Relaxed structures: Ga3Al5P7As

In Ga3Al5P7As, every P atom was replaced by N or Sb. Each began in the structure of Ga3Al5P7As, and the atoms and the lattice relaxed within its symmetry.

Ga3Al5P7As (R3m), relaxed in r2SCAN (VASP):
{"group": "R3m", "cell": {"a": 3.882, "c": 76.075}, "sites": [["Al", "3a", 0, 0, 0.1239], ["Al", "3a", 0, 0, 0.3745], ["Al", "3a", 0, 0, 0.5011], ["Al", "3a", 0, 0, 0.6251], ["Al", "3a", 0, 0, 0.8758], ["As", "3a", 0, 0, 0.1561], ["Ga", "3a", 0, 0, 0.2505], ["Ga", "3a", 0, 0, 0.7493], ["Ga", "3a", 0, 0, 0.9999], ["P", "3a", 0, 0, 0.031], ["P", "3a", 0, 0, 0.2816], ["P", "3a", 0, 0, 0.4056], ["P", "3a", 0, 0, 0.5322], ["P", "3a", 0, 0, 0.6562], ["P", "3a", 0, 0, 0.7804], ["P", "3a", 0, 0, 0.9069]]}

Ga3Al5N7As (R3m), relaxed in PBEsol (VASP):
{"group": "R3m", "cell": {"a": 3.164, "c": 65.801}, "sites": [["Al", "3a", 0, 0, 0.1176], ["Al", "3a", 0, 0, 0.3734], ["Al", "3a", 0, 0, 0.4883], ["Al", "3a", 0, 0, 0.6291], ["Al", "3a", 0, 0, 0.8847], ["As", "3a", 0, 0, 0.8465], ["Ga", "3a", 0, 0, 0.0011], ["Ga", "3a", 0, 0, 0.2569], ["Ga", "3a", 0, 0, 0.7454], ["N", "3a", 0, 0, 0.0888], ["N", "3a", 0, 0, 0.2268], ["N", "3a", 0, 0, 0.3446], ["N", "3a", 0, 0, 0.4597], ["N", "3a", 0, 0, 0.6003], ["N", "3a", 0, 0, 0.7155], ["N", "3a", 0, 0, 0.9713]]}

Ga3Al5Sb7As (R3m), relaxed in PBEsol (VASP):
{"group": "R3m", "cell": {"a": 4.308, "c": 84.347}, "sites": [["Al", "3a", 0, 0, 0.127], ["Al", "3a", 0, 0, 0.3758], ["Al", "3a", 0, 0, 0.4978], ["Al", "3a", 0, 0, 0.6247], ["Al", "3a", 0, 0, 0.8737], ["As", "3a", 0, 0, 0.1563], ["Ga", "3a", 0, 0, 0.0003], ["Ga", "3a", 0, 0, 0.2492], ["Ga", "3a", 0, 0, 0.7514], ["Sb", "3a", 0, 0, 0.0317], ["Sb", "3a", 0, 0, 0.2806], ["Sb", "3a", 0, 0, 0.4075], ["Sb", "3a", 0, 0, 0.5295], ["Sb", "3a", 0, 0, 0.6564], ["Sb", "3a", 0, 0, 0.7828], ["Sb", "3a", 0, 0, 0.9053]]}
